Relaxed structures: Zr3CN

In Zr3CN, one C atom in 6 was replaced by O, F or S. All runs used one cell of 30 atoms, in which the atoms and the lattice relaxed.

Zr3CN (R3c), relaxed in r2SCAN+D3(BJ)-ATM:
{"group": "R3c", "cell": {"a": 5.685, "c": 15.915}, "sites": [["C", "6a", 0, 0, 0.3392], ["N", "6a", 0, 0, 0.1612], ["Zr", "18b", 0.0041, 0.3263, 0.2499]]}

O substituting for C in Zr3CN (R3c), 1 in 6, relaxed in r2SCAN:
30
Lattice="2.8456 -4.9288 0 2.8456 4.9288 0 0 0 15.8986" pbc="T T T"
N 2.846 -1.643 0.066
Zr 1.943 0.035 1.325
Zr 4.69 1.665 1.325
Zr 1.904 3.229 1.325
C 0 0 2.553
N 2.846 1.643 2.738
Zr 3.846 0.019 3.978
Zr 0.939 1.589 3.978
Zr 3.752 3.321 3.978
C 2.846 -1.643 5.221
N 0 0 5.401
Zr 1.945 -3.253 6.646
Zr 4.69 -1.618 6.646
Zr 1.902 -0.058 6.646
C 2.846 1.643 7.883
N 2.846 -1.643 8.066
Zr 3.752 0.035 9.269
Zr 1 1.662 9.269
Zr 3.785 3.232 9.269
O 0 0 10.527
N 2.846 1.643 10.692
Zr 1.856 0.017 11.933
Zr 4.749 1.599 11.933
Zr 1.932 3.313 11.933
C 2.846 -1.643 13.123
N 0 0 13.291
Zr 3.754 -3.25 14.557
Zr 1 -1.625 14.557
Zr 3.784 -0.053 14.557
C 2.846 1.643 15.793

O substituting for C in Zr3CN (R3c), 1 in 6, relaxed in PBE:
30
Lattice="2.849 -4.9346 0 2.849 4.9346 0 0 0 15.9001" pbc="T T T"
N 2.849 -1.645 0.07
Zr 1.943 0.035 1.325
Zr 4.696 1.665 1.325
Zr 1.908 3.234 1.325
C 0 0 2.553
N 2.849 1.645 2.741
Zr 3.85 0.017 3.977
Zr 0.939 1.592 3.977
Zr 3.758 3.325 3.977
C 2.849 -1.645 5.22
N 0 0 5.401
Zr 1.946 -3.257 6.642
Zr 4.697 -1.621 6.642
Zr 1.905 -0.056 6.642
C 2.849 1.645 7.882
N 2.849 -1.645 8.069
Zr 3.755 0.036 9.267
Zr 1.003 1.665 9.267
Zr 3.789 3.234 9.267
O 0 0 10.519
N 2.849 1.645 10.695
Zr 1.859 0.015 11.937
Zr 4.755 1.603 11.937
Zr 1.933 3.317 11.937
C 2.849 -1.645 13.125
N 0 0 13.297
Zr 3.759 -3.254 14.562
Zr 1 -1.629 14.562
Zr 3.787 -0.052 14.562
C 2.849 1.645 15.796

O substituting for C in Zr3CN (R3c), 1 in 6, relaxed in r2SCAN+D3(BJ)-ATM:
30
Lattice="2.8385 -4.9165 0 2.8385 4.9165 0 0 0 15.8582" pbc="T T T"
N 2.839 -1.639 0.065
Zr 1.937 0.033 1.322
Zr 4.68 1.661 1.322
Zr 1.899 3.222 1.322
C 0 0 2.547
N 2.839 1.639 2.73
Zr 3.835 0.019 3.968
Zr 0.937 1.586 3.968
Zr 3.743 3.312 3.968
C 2.839 -1.639 5.208
N 0 0 5.386
Zr 1.939 -3.246 6.63
Zr 4.68 -1.614 6.63
Zr 1.896 -0.056 6.63
C 2.839 1.639 7.863
N 2.839 -1.639 8.044
Zr 3.744 0.034 9.247
Zr 0.996 1.657 9.247
Zr 3.776 3.226 9.247
O 0 0 10.501
N 2.839 1.639 10.664
Zr 1.852 0.017 11.902
Zr 4.736 1.596 11.902
Zr 1.927 3.304 11.902
C 2.839 -1.639 13.09
N 0 0 13.258
Zr 3.745 -3.244 14.52
Zr 0.996 -1.621 14.52
Zr 3.775 -0.052 14.52
C 2.839 1.639 15.753

F substituting for C in Zr3CN (R3c), 1 in 6, relaxed in r2SCAN:
30
Lattice="2.8535 -4.9425 0 2.8535 4.9425 0 0 0 15.9436" pbc="T T T"
N 2.854 -1.647 0.073
Zr 1.95 0.035 1.336
Zr 4.702 1.671 1.336
Zr 1.909 3.236 1.336
C 0 0 2.554
N 2.854 1.647 2.748
Zr 3.858 0.018 3.98
Zr 0.94 1.592 3.98
Zr 3.763 3.332 3.98
C 2.854 -1.647 5.221
N 0 0 5.403
Zr 1.954 -3.265 6.643
Zr 4.704 -1.618 6.643
Zr 1.903 -0.06 6.643
C 2.854 1.647 7.89
N 2.854 -1.647 8.061
Zr 3.7 0.038 9.258
Zr 1.037 1.72 9.258
Zr 3.825 3.185 9.258
F 0 0 10.555
N 2.854 1.647 10.729
Zr 1.909 0.015 12.027
Zr 4.74 1.646 12.027
Zr 1.912 3.282 12.027
C 2.854 -1.647 13.19
N 0 0 13.298
Zr 3.765 -3.264 14.618
Zr 0.998 -1.629 14.618
Zr 3.797 -0.05 14.618
C 2.854 1.647 15.849

F substituting for C in Zr3CN (R3c), 1 in 6, relaxed in PBE:
30
Lattice="2.8571 -4.9486 0 2.8571 4.9486 0 0 0 15.9545" pbc="T T T"
N 2.857 -1.65 0.079
Zr 1.951 0.035 1.338
Zr 4.708 1.672 1.338
Zr 1.912 3.242 1.338
C 0 0 2.556
N 2.857 1.65 2.752
Zr 3.862 0.016 3.98
Zr 0.94 1.596 3.98
Zr 3.769 3.337 3.98
C 2.857 -1.65 5.222
N 0 0 5.405
Zr 1.956 -3.269 6.641
Zr 4.71 -1.621 6.641
Zr 1.906 -0.059 6.641
C 2.857 1.65 7.889
N 2.857 -1.65 8.064
Zr 3.699 0.04 9.257
Zr 1.042 1.725 9.257
Zr 3.83 3.184 9.257
F 0 0 10.552
N 2.857 1.65 10.738
Zr 1.915 0.014 12.043
Zr 4.745 1.651 12.043
Zr 1.912 3.283 12.043
C 2.857 -1.65 13.206
N 0 0 13.313
Zr 3.771 -3.267 14.634
Zr 0.999 -1.632 14.634
Zr 3.801 -0.049 14.634
C 2.857 1.65 15.862

F substituting for C in Zr3CN (R3c), 1 in 6, relaxed in r2SCAN+D3(BJ)-ATM:
30
Lattice="2.8463 -4.9299 0 2.8463 4.9299 0 0 0 15.9012" pbc="T T T"
N 2.846 -1.643 0.072
Zr 1.944 0.034 1.332
Zr 4.691 1.667 1.332
Zr 1.903 3.229 1.332
C 0 0 2.548
N 2.846 1.643 2.74
Zr 3.847 0.018 3.97
Zr 0.938 1.59 3.97
Zr 3.754 3.323 3.97
C 2.846 -1.643 5.208
N 0 0 5.388
Zr 1.948 -3.257 6.626
Zr 4.693 -1.614 6.626
Zr 1.897 -0.059 6.626
C 2.846 1.643 7.87
N 2.846 -1.643 8.04
Zr 3.693 0.037 9.235
Zr 1.032 1.714 9.235
Zr 3.814 3.18 9.235
F 0 0 10.528
N 2.846 1.643 10.699
Zr 1.904 0.015 11.993
Zr 4.728 1.642 11.993
Zr 1.907 3.274 11.993
C 2.846 -1.643 13.155
N 0 0 13.263
Zr 3.756 -3.257 14.578
Zr 0.994 -1.624 14.578
Zr 3.789 -0.049 14.578
C 2.846 1.643 15.807

S substituting for C in Zr3CN (R3c), 1 in 6, relaxed in r2SCAN:
30
Lattice="2.8722 -4.9748 0 2.8722 4.9748 0 0 0 16.0577" pbc="T T T"
N 2.872 -1.658 0.115
Zr 1.961 0.037 1.354
Zr 4.731 1.68 1.354
Zr 1.924 3.258 1.354
C 0 0 2.572
N 2.872 1.658 2.768
Zr 3.885 0.02 3.994
Zr 0.947 1.601 3.994
Zr 3.785 3.354 3.994
C 2.872 -1.658 5.232
N 0 0 5.415
Zr 1.972 -3.287 6.642
Zr 4.733 -1.623 6.642
Zr 1.912 -0.064 6.642
C 2.872 1.658 7.878
N 2.872 -1.658 8.074
Zr 3.66 0.045 9.277
Zr 1.081 1.783 9.277
Zr 3.876 3.147 9.277
S 0 0 10.578
N 2.872 1.658 10.814
Zr 1.929 0.033 12.163
Zr 4.751 1.654 12.163
Zr 1.937 3.288 12.163
C 2.872 -1.658 13.336
N 0 0 13.518
Zr 3.784 -3.284 14.763
Zr 1.008 -1.635 14.763
Zr 3.824 -0.056 14.763
C 2.872 1.658 15.987

S substituting for C in Zr3CN (R3c), 1 in 6, relaxed in PBE:
30
Lattice="2.8754 -4.9804 0 2.8754 4.9804 0 0 0 16.0528" pbc="T T T"
N 2.875 -1.66 0.119
Zr 1.962 0.038 1.353
Zr 4.737 1.68 1.353
Zr 1.927 3.262 1.353
C 0 0 2.572
N 2.875 1.66 2.77
Zr 3.889 0.018 3.992
Zr 0.947 1.603 3.992
Zr 3.791 3.359 3.992
C 2.875 -1.66 5.227
N 0 0 5.415
Zr 1.973 -3.29 6.638
Zr 4.739 -1.627 6.638
Zr 1.915 -0.063 6.638
C 2.875 1.66 7.868
N 2.875 -1.66 8.069
Zr 3.661 0.046 9.275
Zr 1.084 1.787 9.275
Zr 3.881 3.148 9.275
S 0 0 10.572
N 2.875 1.66 10.813
Zr 1.931 0.033 12.158
Zr 4.757 1.656 12.158
Zr 1.938 3.292 12.158
C 2.875 -1.66 13.335
N 0 0 13.518
Zr 3.79 -3.287 14.761
Zr 1.009 -1.638 14.761
Zr 3.827 -0.055 14.761
C 2.875 1.66 15.982

S substituting for C in Zr3CN (R3c), 1 in 6, relaxed in r2SCAN+D3(BJ)-ATM:
30
Lattice="2.8648 -4.962 0 2.8648 4.962 0 0 0 16.0165" pbc="T T T"
N 2.865 -1.654 0.114
Zr 1.955 0.036 1.35
Zr 4.721 1.676 1.35
Zr 1.918 3.251 1.35
C 0 0 2.566
N 2.865 1.654 2.76
Zr 3.873 0.02 3.984
Zr 0.945 1.598 3.984
Zr 3.776 3.344 3.984
C 2.865 -1.654 5.219
N 0 0 5.4
Zr 1.966 -3.28 6.626
Zr 4.723 -1.619 6.626
Zr 1.906 -0.062 6.626
C 2.865 1.654 7.857
N 2.865 -1.654 8.052
Zr 3.651 0.043 9.255
Zr 1.077 1.778 9.255
Zr 3.867 3.14 9.255
S 0 0 10.551
N 2.865 1.654 10.786
Zr 1.925 0.033 12.131
Zr 4.738 1.65 12.131
Zr 1.931 3.278 12.131
C 2.865 -1.654 13.303
N 0 0 13.482
Zr 3.775 -3.277 14.725
Zr 1.004 -1.631 14.725
Zr 3.815 -0.054 14.725
C 2.865 1.654 15.946
